Relaxed structures: C6H12N2O8

Hydrostatic pressure was applied to C6H12N2O8. The atoms and the lattice relaxed at each pressure.

C6H12N2O8 (P-1), relaxed in HSE06+D3 (VASP):
{"group": "P-1", "cell": {"a": 6.085, "b": 6.094, "c": 7.391, "alpha": 83.12, "beta": 84.1, "gamma": 64.74}, "sites": [["C", "2i", 0.1019, 0.8983, 0.9484], ["C", "2i", 0.1164, 0.6532, 0.4291], ["C", "2i", 0.2162, 0.3962, 0.38], ["H", "2i", 0.1397, 0.0853, 0.4305], ["H", "2i", 0.1942, 0.5582, 0.8895], ["H", "2i", 0.2204, 0.4015, 0.2315], ["H", "2i", 0.3121, 0.2024, 0.8395], ["H", "2i", 0.4051, 0.3064, 0.4183], ["H", "2i", 0.4968, 0.6936, 0.2509], ["N", "2i", 0.082, 0.2611, 0.4632], ["O", "2i", 0.0632, 0.7045, 0.9592], ["O", "2i", 0.2252, 0.7823, 0.3648], ["O", "2i", 0.2751, 0.9262, 0.8683], ["O", "2i", 0.3343, 0.3504, 0.797]]}

C6H12N2O8 (P-1), relaxed in rVV10 (our DFT code):
{"group": "P-1", "cell": {"a": 6.121, "b": 6.141, "c": 7.317, "alpha": 82.36, "beta": 84.74, "gamma": 64.7}, "sites": [["C", "2i", 0.101, 0.8977, 0.9493], ["C", "2i", 0.114, 0.6558, 0.4255], ["C", "2i", 0.2155, 0.3982, 0.3784], ["H", "2i", 0.1399, 0.0847, 0.4313], ["H", "2i", 0.1888, 0.5617, 0.8906], ["H", "2i", 0.218, 0.4026, 0.2276], ["H", "2i", 0.3141, 0.2001, 0.8426], ["H", "2i", 0.4049, 0.3087, 0.4193], ["H", "2i", 0.4959, 0.6947, 0.2473], ["N", "2i", 0.0832, 0.2602, 0.465], ["O", "2i", 0.0556, 0.7059, 0.959], ["O", "2i", 0.2201, 0.7877, 0.3577], ["O", "2i", 0.2792, 0.9193, 0.8717], ["O", "2i", 0.3324, 0.3502, 0.7943]]}

C6H12N2O8 (P-1), relaxed in r2SCAN+D3(BJ) (our DFT code):
{"group": "P-1", "cell": {"a": 6.089, "b": 6.097, "c": 7.258, "alpha": 82.42, "beta": 84.55, "gamma": 65.11}, "sites": [["C", "2i", 0.1001, 0.8982, 0.9488], ["C", "2i", 0.1138, 0.6559, 0.424], ["C", "2i", 0.2144, 0.3983, 0.3784], ["H", "2i", 0.1383, 0.0858, 0.4326], ["H", "2i", 0.1855, 0.5649, 0.8898], ["H", "2i", 0.2185, 0.4012, 0.2274], ["H", "2i", 0.3106, 0.206, 0.842], ["H", "2i", 0.4025, 0.3115, 0.4196], ["H", "2i", 0.4989, 0.6906, 0.246], ["N", "2i", 0.0823, 0.2605, 0.4658], ["O", "2i", 0.0537, 0.7077, 0.9582], ["O", "2i", 0.2196, 0.787, 0.3552], ["O", "2i", 0.2768, 0.921, 0.871], ["O", "2i", 0.3304, 0.3547, 0.7943]]}

C6H12N2O8 (P-1), relaxed in r2SCAN+D3(BJ)-ATM (our DFT code):
{"group": "P-1", "cell": {"a": 6.1, "b": 6.103, "c": 7.27, "alpha": 82.63, "beta": 84.41, "gamma": 65.58}, "sites": [["C", "2i", 0.0997, 0.8991, 0.9484], ["C", "2i", 0.114, 0.6561, 0.4242], ["C", "2i", 0.2136, 0.3996, 0.3782], ["H", "2i", 0.1375, 0.0872, 0.4323], ["H", "2i", 0.1857, 0.5664, 0.8898], ["H", "2i", 0.2182, 0.4022, 0.2275], ["H", "2i", 0.3088, 0.2088, 0.8405], ["H", "2i", 0.4006, 0.3142, 0.419], ["H", "2i", 0.4994, 0.6892, 0.2468], ["N", "2i", 0.0814, 0.2615, 0.4653], ["O", "2i", 0.0546, 0.7077, 0.9587], ["O", "2i", 0.2199, 0.7874, 0.3556], ["O", "2i", 0.2747, 0.924, 0.8693], ["O", "2i", 0.3304, 0.3566, 0.7938]]}

C6H12N2O8 (P-1), at 2 GPa, relaxed in HSE06+D3 (VASP):
{"group": "P-1", "cell": {"a": 5.732, "b": 6.0, "c": 7.136, "alpha": 82.9, "beta": 85.63, "gamma": 64.72}, "sites": [["C", "2i", 0.1083, 0.894, 0.9509], ["C", "2i", 0.1223, 0.6535, 0.4287], ["C", "2i", 0.2213, 0.3974, 0.3736], ["H", "2i", 0.1393, 0.0834, 0.4244], ["H", "2i", 0.214, 0.4115, 0.22], ["H", "2i", 0.2376, 0.4865, 0.8766], ["H", "2i", 0.302, 0.1723, 0.8484], ["H", "2i", 0.4246, 0.3005, 0.4093], ["H", "2i", 0.4918, 0.7062, 0.2499], ["N", "2i", 0.0808, 0.2609, 0.4592], ["O", "2i", 0.0815, 0.6957, 0.9639], ["O", "2i", 0.2376, 0.7853, 0.3641], ["O", "2i", 0.2898, 0.9317, 0.8684], ["O", "2i", 0.3295, 0.3296, 0.8012]]}

C6H12N2O8 (P-1), at 2 GPa, relaxed in rVV10 (our DFT code):
{"group": "P-1", "cell": {"a": 5.765, "b": 6.044, "c": 7.119, "alpha": 82.3, "beta": 86.4, "gamma": 64.49}, "sites": [["C", "2i", 0.1071, 0.8923, 0.952], ["C", "2i", 0.1217, 0.6543, 0.4266], ["C", "2i", 0.2221, 0.3969, 0.3743], ["H", "2i", 0.1393, 0.0818, 0.4263], ["H", "2i", 0.2143, 0.4092, 0.2192], ["H", "2i", 0.2339, 0.4879, 0.8777], ["H", "2i", 0.3033, 0.172, 0.8518], ["H", "2i", 0.4262, 0.2988, 0.4135], ["H", "2i", 0.4928, 0.7049, 0.246], ["N", "2i", 0.0817, 0.2593, 0.4616], ["O", "2i", 0.0731, 0.6965, 0.964], ["O", "2i", 0.236, 0.7873, 0.3601], ["O", "2i", 0.2945, 0.9231, 0.8724], ["O", "2i", 0.3254, 0.3318, 0.7992]]}

C6H12N2O8 (P-1), at 2 GPa, relaxed in r2SCAN+D3(BJ) (our DFT code):
{"group": "P-1", "cell": {"a": 5.732, "b": 5.981, "c": 7.048, "alpha": 82.38, "beta": 86.3, "gamma": 65.04}, "sites": [["C", "2i", 0.1064, 0.8935, 0.9512], ["C", "2i", 0.1213, 0.655, 0.4245], ["C", "2i", 0.2209, 0.3965, 0.3744], ["H", "2i", 0.1373, 0.0815, 0.4279], ["H", "2i", 0.2152, 0.4062, 0.2191], ["H", "2i", 0.2286, 0.4961, 0.8774], ["H", "2i", 0.3002, 0.1787, 0.851], ["H", "2i", 0.4233, 0.3015, 0.4147], ["H", "2i", 0.4954, 0.7009, 0.2441], ["N", "2i", 0.0805, 0.2588, 0.4629], ["O", "2i", 0.0715, 0.6977, 0.9625], ["O", "2i", 0.2353, 0.7877, 0.3562], ["O", "2i", 0.2915, 0.9269, 0.8716], ["O", "2i", 0.3237, 0.337, 0.7996]]}

C6H12N2O8 (P-1), at 2 GPa, relaxed in r2SCAN+D3(BJ)-ATM (our DFT code):
{"group": "P-1", "cell": {"a": 5.754, "b": 5.981, "c": 7.057, "alpha": 82.41, "beta": 86.18, "gamma": 65.02}, "sites": [["C", "2i", 0.1061, 0.8936, 0.951], ["C", "2i", 0.1215, 0.6546, 0.4245], ["C", "2i", 0.2206, 0.3958, 0.3747], ["H", "2i", 0.1369, 0.0812, 0.4284], ["H", "2i", 0.2155, 0.405, 0.2196], ["H", "2i", 0.2267, 0.4992, 0.8777], ["H", "2i", 0.3, 0.1808, 0.8507], ["H", "2i", 0.4221, 0.3007, 0.415], ["H", "2i", 0.4963, 0.6997, 0.2439], ["N", "2i", 0.0802, 0.2586, 0.4632], ["O", "2i", 0.071, 0.6977, 0.9623], ["O", "2i", 0.2355, 0.7868, 0.3562], ["O", "2i", 0.2904, 0.9268, 0.8712], ["O", "2i", 0.3234, 0.3384, 0.7996]]}

C6H12N2O8 (P-1), at 4 GPa, relaxed in HSE06+D3 (VASP):
{"group": "P-1", "cell": {"a": 5.687, "b": 5.95, "c": 7.008, "alpha": 82.03, "beta": 86.58, "gamma": 62.89}, "sites": [["C", "2i", 0.1071, 0.8902, 0.9506], ["C", "2i", 0.1225, 0.6517, 0.4277], ["C", "2i", 0.2253, 0.3907, 0.375], ["H", "2i", 0.1417, 0.0766, 0.4261], ["H", "2i", 0.2176, 0.4058, 0.2186], ["H", "2i", 0.2327, 0.4816, 0.8778], ["H", "2i", 0.308, 0.1611, 0.8496], ["H", "2i", 0.4333, 0.287, 0.4154], ["H", "2i", 0.4905, 0.7108, 0.2486], ["N", "2i", 0.0835, 0.2566, 0.4613], ["O", "2i", 0.073, 0.6949, 0.962], ["O", "2i", 0.238, 0.7831, 0.3622], ["O", "2i", 0.2946, 0.9186, 0.8694], ["O", "2i", 0.3298, 0.3224, 0.8017]]}

C6H12N2O8 (P-1), at 4 GPa, relaxed in rVV10 (our DFT code):
{"group": "P-1", "cell": {"a": 5.751, "b": 5.994, "c": 6.991, "alpha": 81.18, "beta": 86.93, "gamma": 62.29}, "sites": [["C", "2i", 0.1055, 0.8885, 0.951], ["C", "2i", 0.1218, 0.652, 0.4256], ["C", "2i", 0.2271, 0.3886, 0.3762], ["H", "2i", 0.1431, 0.0736, 0.4292], ["H", "2i", 0.2198, 0.4019, 0.2182], ["H", "2i", 0.2271, 0.4849, 0.8784], ["H", "2i", 0.3105, 0.1605, 0.8534], ["H", "2i", 0.4356, 0.2828, 0.4198], ["H", "2i", 0.4912, 0.7101, 0.2441], ["N", "2i", 0.0859, 0.2537, 0.4649], ["O", "2i", 0.063, 0.6972, 0.9601], ["O", "2i", 0.2363, 0.7842, 0.3584], ["O", "2i", 0.299, 0.9082, 0.8729], ["O", "2i", 0.3261, 0.3243, 0.7999]]}

C6H12N2O8 (P-1), at 4 GPa, relaxed in r2SCAN+D3(BJ) (our DFT code):
{"group": "P-1", "cell": {"a": 5.719, "b": 5.926, "c": 6.932, "alpha": 81.4, "beta": 87.09, "gamma": 62.63}, "sites": [["C", "2i", 0.1049, 0.8888, 0.9508], ["C", "2i", 0.1223, 0.6516, 0.4238], ["C", "2i", 0.2255, 0.3865, 0.3769], ["H", "2i", 0.1398, 0.0725, 0.4308], ["H", "2i", 0.2199, 0.3973, 0.2188], ["H", "2i", 0.2217, 0.491, 0.8786], ["H", "2i", 0.308, 0.1647, 0.8524], ["H", "2i", 0.4327, 0.2821, 0.4219], ["H", "2i", 0.4948, 0.7067, 0.2423], ["N", "2i", 0.0835, 0.2529, 0.4661], ["O", "2i", 0.0618, 0.6973, 0.96], ["O", "2i", 0.2368, 0.7825, 0.3551], ["O", "2i", 0.296, 0.9099, 0.8727], ["O", "2i", 0.3239, 0.3277, 0.8002]]}

C6H12N2O8 (P-1), at 4 GPa, relaxed in r2SCAN+D3(BJ)-ATM (our DFT code):
{"group": "P-1", "cell": {"a": 5.717, "b": 5.933, "c": 6.931, "alpha": 81.56, "beta": 87.03, "gamma": 63.07}, "sites": [["C", "2i", 0.105, 0.8897, 0.9506], ["C", "2i", 0.1219, 0.6524, 0.4238], ["C", "2i", 0.225, 0.3883, 0.3765], ["H", "2i", 0.1399, 0.0738, 0.4306], ["H", "2i", 0.2197, 0.3986, 0.2185], ["H", "2i", 0.2218, 0.4939, 0.8786], ["H", "2i", 0.3068, 0.1685, 0.8524], ["H", "2i", 0.4313, 0.2859, 0.4212], ["H", "2i", 0.4947, 0.7051, 0.2424], ["N", "2i", 0.0834, 0.2538, 0.4658], ["O", "2i", 0.0627, 0.6976, 0.96], ["O", "2i", 0.2362, 0.7839, 0.355], ["O", "2i", 0.2952, 0.9128, 0.8723], ["O", "2i", 0.3239, 0.3303, 0.8003]]}

C6H12N2O8 (P-1), at 6 GPa, relaxed in HSE06+D3 (VASP):
{"group": "P-1", "cell": {"a": 5.351, "b": 5.866, "c": 7.055, "alpha": 79.87, "beta": 83.38, "gamma": 64.63}, "sites": [["C", "2i", 0.1064, 0.0219, 0.0491], ["C", "2i", 0.1219, 0.2409, 0.5776], ["C", "2i", 0.2326, 0.4175, 0.6198], ["H", "2i", 0.147, 0.8083, 0.5669], ["H", "2i", 0.1875, 0.3018, 0.1129], ["H", "2i", 0.2229, 0.4101, 0.7752], ["H", "2i", 0.3566, 0.533, 0.1499], ["H", "2i", 0.4515, 0.3385, 0.5762], ["H", "2i", 0.482, 0.7716, 0.7643], ["N", "2i", 0.0924, 0.6742, 0.5292], ["O", "2i", 0.0413, 0.2594, 0.0481], ["O", "2i", 0.236, 0.0105, 0.6473], ["O", "2i", 0.3123, 0.8447, 0.1178], ["O", "2i", 0.3423, 0.3727, 0.2025]]}

C6H12N2O8 (P-1), at 6 GPa, relaxed in rVV10 (our DFT code):
{"group": "P-1", "cell": {"a": 5.52, "b": 5.892, "c": 7.008, "alpha": 79.7, "beta": 82.37, "gamma": 62.28}, "sites": [["C", "2i", 0.1043, 0.0209, 0.0491], ["C", "2i", 0.128, 0.2343, 0.5764], ["C", "2i", 0.2338, 0.4096, 0.6194], ["H", "2i", 0.1415, 0.8069, 0.5665], ["H", "2i", 0.2146, 0.316, 0.1194], ["H", "2i", 0.2245, 0.4022, 0.7773], ["H", "2i", 0.3334, 0.5514, 0.1457], ["H", "2i", 0.4518, 0.3276, 0.5722], ["H", "2i", 0.4873, 0.7741, 0.7655], ["N", "2i", 0.0869, 0.6741, 0.5294], ["O", "2i", 0.0468, 0.2577, 0.0451], ["O", "2i", 0.2461, 0.9965, 0.6443], ["O", "2i", 0.3092, 0.8298, 0.1228], ["O", "2i", 0.3339, 0.3766, 0.1977]]}

C6H12N2O8 (P-1), at 6 GPa, relaxed in r2SCAN+D3(BJ) (our DFT code):
{"group": "P-1", "cell": {"a": 5.23, "b": 5.883, "c": 6.971, "alpha": 79.79, "beta": 83.03, "gamma": 66.16}, "sites": [["C", "2i", 0.1071, 0.0258, 0.0486], ["C", "2i", 0.1215, 0.2444, 0.5804], ["C", "2i", 0.2328, 0.4245, 0.6218], ["H", "2i", 0.1477, 0.8133, 0.567], ["H", "2i", 0.1822, 0.3058, 0.1123], ["H", "2i", 0.2209, 0.4185, 0.779], ["H", "2i", 0.3653, 0.5418, 0.1463], ["H", "2i", 0.4544, 0.3498, 0.5779], ["H", "2i", 0.471, 0.7566, 0.7789], ["N", "2i", 0.0936, 0.6774, 0.529], ["O", "2i", 0.0345, 0.263, 0.0497], ["O", "2i", 0.2358, 0.0191, 0.6528], ["O", "2i", 0.3184, 0.8582, 0.1147], ["O", "2i", 0.3493, 0.3832, 0.2037]]}

C6H12N2O8 (P-1), at 6 GPa, relaxed in r2SCAN+D3(BJ)-ATM (our DFT code):
{"group": "P-1", "cell": {"a": 5.253, "b": 5.886, "c": 6.989, "alpha": 79.81, "beta": 83.05, "gamma": 65.98}, "sites": [["C", "2i", 0.1067, 0.0257, 0.0486], ["C", "2i", 0.1213, 0.2441, 0.5802], ["C", "2i", 0.2326, 0.4237, 0.6214], ["H", "2i", 0.1472, 0.8127, 0.5669], ["H", "2i", 0.1814, 0.3053, 0.1118], ["H", "2i", 0.2215, 0.4176, 0.7782], ["H", "2i", 0.365, 0.5397, 0.1468], ["H", "2i", 0.4535, 0.3487, 0.5771], ["H", "2i", 0.4733, 0.7589, 0.7767], ["N", "2i", 0.0933, 0.677, 0.529], ["O", "2i", 0.0344, 0.263, 0.0492], ["O", "2i", 0.235, 0.0185, 0.6523], ["O", "2i", 0.3172, 0.8577, 0.1149], ["O", "2i", 0.3479, 0.3817, 0.2038]]}
